Relaxed structures: Nb2CSn

One point defect at a time was put into Nb2CSn: C vacancy; Nb vacancy. The perfect cell has 32 atoms. Its lattice was held, and the atoms relaxed.

A neutral C vacancy in Nb2CSn (P63/mmc), 32-atom cell, relaxed in PBEsol (VASP):
{"group": "P-3m1", "cell": {"a": 6.456, "c": 13.762}, "sites": [["C", "1b", 0, 0, 0.5], ["C", "3e", 0, 0.5, 0], ["C", "3f", 0, 0.5, 0.5], ["Nb", "2d", "1/3", "2/3", 0.5826], ["Nb", "2d", "1/3", "2/3", 0.9175], ["Nb", "6i", 0.1659, 0.3319, 0.0826], ["Nb", "6i", 0.1665, 0.3329, 0.4167], ["Sn", "2d", "1/3", "2/3", 0.2474], ["Sn", "6i", 0.1664, 0.3327, 0.7503]]}
